Relaxed structures: ScAs

In ScAs, a fraction x of the Sc atoms was replaced by Ti. Every composition used one cell of 16 atoms with 8 of these sites, and the atoms and the lattice relaxed.

ScAs (Cmcm), relaxed in r2SCAN (VASP):
{"group": "Cmcm", "cell": {"a": 3.868, "b": 6.696, "c": 12.918}, "sites": [["As", "4a", 0, 0, 0], ["As", "4c", 0, 0.3333, 0.25], ["Sc", "8f", 0, 0.3334, 0.6217]]}

ScAs (Cmcm), relaxed in PBEsol (Quantum ESPRESSO):
{"group": "Cmcm", "cell": {"a": 3.817, "b": 6.597, "c": 12.81}, "sites": [["As", "4b", 0, 0.5, 0], ["As", "4c", 0, 0.1671, 0.75], ["Sc", "8f", 0, 0.1665, 0.1215]]}

Sc5Ti3As8 (Cm), relaxed in PBEsol (Quantum ESPRESSO):
{"group": "Cm", "cell": {"a": 25.857, "b": 3.722, "c": 6.448, "beta": 104.37}, "sites": [["As", "2a", 0.0008, 0.5, 0.5012], ["As", "2a", 0.0008, 0, 0.0016], ["As", "2a", 0.1218, 0, 0.4529], ["As", "2a", 0.1261, 0.5, 0.9601], ["As", "2a", 0.2467, 0.5, 0.754], ["As", "2a", 0.2482, 0, 0.2405], ["As", "2a", 0.377, 0, 0.0332], ["As", "2a", 0.379, 0.5, 0.5553], ["Sc", "2a", 0.0613, 0, 0.7303], ["Sc", "2a", 0.1877, 0.5, 0.3565], ["Sc", "2a", 0.3096, 0, 0.6417], ["Sc", "2a", 0.3114, 0.5, 0.144], ["Sc", "2a", 0.4402, 0.5, 0.2731], ["Ti", "2a", 0.0586, 0.5, 0.2241], ["Ti", "2a", 0.1882, 0, 0.8544], ["Ti", "2a", 0.4426, 0, 0.7772]]}

ScTiAs2 (C2/m), relaxed in PBEsol (Quantum ESPRESSO):
{"group": "C2/m", "cell": {"a": 25.647, "b": 3.692, "c": 6.407, "beta": 104.45}, "sites": [["As", "2a", 0, 0, 0], ["As", "2d", 0, 0.5, 0.5], ["As", "4i", 0.123, 0, 0.4533], ["As", "4i", 0.1268, 0.5, 0.9629], ["As", "4i", 0.2487, 0.5, 0.7621], ["Sc", "4i", 0.0613, 0, 0.7297], ["Sc", "4i", 0.1904, 0.5, 0.3588], ["Ti", "4i", 0.0587, 0.5, 0.2251], ["Ti", "4i", 0.1893, 0, 0.8567]]}

ScTi7As8 (Cm), relaxed in PBEsol (Quantum ESPRESSO):
{"group": "Cm", "cell": {"a": 25.014, "b": 3.62, "c": 6.269, "beta": 104.46}, "sites": [["As", "2a", 0.0016, 0, 0.997], ["As", "2a", 0.0031, 0.5, 0.5083], ["As", "2a", 0.1259, 0, 0.4583], ["As", "2a", 0.1263, 0.5, 0.9607], ["As", "2a", 0.249, 0.5, 0.749], ["As", "2a", 0.2493, 0, 0.2488], ["As", "2a", 0.3714, 0, 0.0314], ["As", "2a", 0.3728, 0.5, 0.5458], ["Sc", "2a", 0.44, 0.5, 0.274], ["Ti", "2a", 0.0602, 0.5, 0.2249], ["Ti", "2a", 0.0617, 0, 0.7305], ["Ti", "2a", 0.1913, 0, 0.8584], ["Ti", "2a", 0.1916, 0.5, 0.3579], ["Ti", "2a", 0.3071, 0, 0.6399], ["Ti", "2a", 0.3073, 0.5, 0.1402], ["Ti", "2a", 0.4413, 0, 0.7748]]}

TiAs (Cmcm), relaxed in r2SCAN (VASP):
{"group": "Cmcm", "cell": {"a": 3.64, "b": 6.313, "c": 12.05}, "sites": [["As", "4a", 0, 0, 0], ["As", "4c", 0, 0.3336, 0.25], ["Ti", "8f", 0, 0.333, 0.6176]]}

TiAs (Cmcm), relaxed in PBEsol (Quantum ESPRESSO):
{"group": "Cmcm", "cell": {"a": 3.6, "b": 6.245, "c": 11.971}, "sites": [["As", "4a", 0, 0, 0], ["As", "4c", 0, 0.3336, 0.25], ["Ti", "8f", 0, 0.333, 0.6171]]}
